Crystal record: PbMn2GeO6 (P4mm)

This crystal was modelled from PbTi2GeO6 (P4mm; itself made from PbTiO3 by substitution) by replacing Ti by Mn.

How was it computed?
Structure relaxed by rev-vdW-DF2 in the program VASP. Also run on that structure: r2SCAN (VASP).

Computing times, on virtual CPUs of a shared server
Method | k-points | One run
rev-vdW-DF2 (VASP) | 8×8×3 | 2.7 min on 4 CPUs
r2SCAN (VASP) | 8×8×3 | 6.9 min on 2 CPUs
One run is the wall time to compute the 10-atom cell from scratch, at fixed geometry with those k-points, plus any analysis of its bands, orbitals and charges, which differs between methods.

A machine-learned potential finds that this structure, once disturbed, distorts and gains at least 202 meV per atom. The density of states is a broadened average over interpolated bands, and can be 20% or more from the value at the Fermi level itself. The orbitals' densities at the program's own Fermi level add up to more than the rev-vdW-DF2 density of states. Two such values in three are over 10% too low, and some by half. rev-vdW-DF2 often misses the gap of magnetic compounds like this one. The formation energy's elemental references include antiferromagnetic fcc Mn. The spins were started parallel, and another order may lie lower.

What does the calculation predict?
Formation energy (eV/atom): rev-vdW-DF2 gives −1.517
Spin moment per atom (μB): rev-vdW-DF2 gives 0.60, r2SCAN gives 0.60
Volume per atom (Å³): rev-vdW-DF2 gives 11.82
Density of states at E_F (states/eV per atom): rev-vdW-DF2 gives 0.14, r2SCAN gives 0.07

It has no band gap in rev-vdW-DF2, and the states at the Fermi level are mainly Mn d and O p.

Where are the atoms?
{"space_group": "P4mm (No. 99)", "abc_angstrom": [3.722, 3.722, 8.534], "angles": [90, 90, 90], "sites": [["O", "2c", 0, 0.5, 0.2318], ["O", "1b", 0.5, 0.5, 0.4789], ["O", "2c", 0, 0.5, 0.7567], ["O", "1b", 0.5, 0.5, 0.0085], ["Mn", "1b", 0.5, 0.5, 0.2744], ["Mn", "1b", 0.5, 0.5, 0.8056], ["Ge", "1a", 0, 0, 0.0821], ["Pb", "1a", 0, 0, 0.5637]]}